Relaxed structures: Ti4Si3Ge

In Ti4Si3Ge, every Ge atom was replaced by C or Al. Each began in the structure of Ti4Si3Ge, and the atoms and the lattice relaxed within its symmetry.

Ti4Si3C (Fmmm), unstable to distortion according to a learned potential, relaxed in PBEsol (VASP):
{"group": "Fmmm", "cell": {"a": 7.006, "b": 7.088, "c": 8.65}, "sites": [["C", "4a", 0, 0, 0], ["Si", "4b", 0, 0, 0.5], ["Si", "8d", 0.25, 0, 0.25], ["Ti", "8c", 0, 0.25, 0.25], ["Ti", "8e", 0.25, 0.25, 0]]}
